Crystal record: MnSn4 (Fmmm)

The starting structure is a calculated one from the Alexandria database (agm003273560).

How was it computed?
The geometry is from PBEsol (our DFT code, 420 eV cutoff) under symmetry constraints. Single-point runs followed with LDA+SOC (VASP). Values from the hybrid HSE06 (our DFT code) follow a separate relaxation.

Computing times, on virtual CPUs of a shared AMD EPYC server
Method | k-points | One run
PBEsol (our DFT code) | 6×5×6 | 70 s on 1 CPU
LDA+SOC (VASP) | 6×5×6 | not given
r2SCAN (our DFT code) | 6×5×6 | 37 s on 2 CPUs
HSE06 (our DFT code) | 6×5×6 | 42 s on 16 CPUs
HSE12s (our DFT code) | 6×5×6 | 46 s on 16 CPUs
PBEsol+DMFT (w2dynamics) | 8×8×8 | not given
One run is the wall time to compute the 10-atom cell from scratch, at fixed geometry with those k-points, plus any analysis of its bands, orbitals and charges, which differs between methods. DMFT's k-points and times are for primitive cells, which can have fewer atoms, and one run covers its bands and all the iterations of its loop.

The relaxed crystal lies within 0.1 Å of the higher symmetry I4/mmm. In a test of crystals so near a higher symmetry, about one in twenty had stopped over 1 meV per atom short of its minimum. The formation energy's elemental references include antiferromagnetic fcc Mn. HSE06 tends to make a metal's bands too wide and its moments too large, so a GGA is often nearer to measurement. The density of states is a broadened average over interpolated bands, and can be 20% or more from the value at the Fermi level itself. Bulk MnSn4 was computed with one antiparallel order, which can lower its symmetry. At its relaxed geometry under PBEsol, the parallel order ends about 20 meV per magnetic atom higher, and no other order was tried.

What does the calculation predict?
Method | Formation energy (eV/atom) | Volume per atom (Å³) | Bulk modulus (GPa) | Density of states within 0.4 eV of E_F (states/eV per atom)
PBEsol | 0.020 | 23.76 | 59 | 0.59
HSE06 | 0.095 | 26.18 | n/a | 0.45
LDA+SOC | n/a | n/a | n/a | 0.68

It has no band gap in PBEsol, and the states at the Fermi level are mainly Mn d and Sn p. It has none in HSE06 or HSE12s either. The machine-learned potential PET-OMat-S disagrees on the bulk modulus, giving 28 GPa. Dynamical mean-field theory (PBEsol+DMFT in w2dynamics; U = 6 eV and J = 0.76 eV on Mn d) describes the paramagnet at 600 K. Such results depend on U and J. The paramagnet is a bad metal, in which d electrons of Mn scatter too strongly to form quasiparticles, so it has no mass enhancement. It has unscreened d moments of up to 2.5 μB.

What is known of its stability?
At 0 K, PBEsol finds no imaginary vibration at the zone centre, though HSE06 finds it unstable, with imaginary vibration at the zone centre (down to 36i cm⁻¹).

Where are the atoms?
data_MnSn4
_symmetry_space_group_name_H-M 'Fmmm'
_symmetry_Int_Tables_number 69
_cell_length_a 6.235
_cell_length_b 6.264
_cell_length_c 12.165
_cell_angle_alpha 90
_cell_angle_beta 90
_cell_angle_gamma 90
loop_
_atom_site_label
_atom_site_fract_x
_atom_site_fract_y
_atom_site_fract_z
Mn1 0 0 0
Sn1 0.25 0.25 0.1291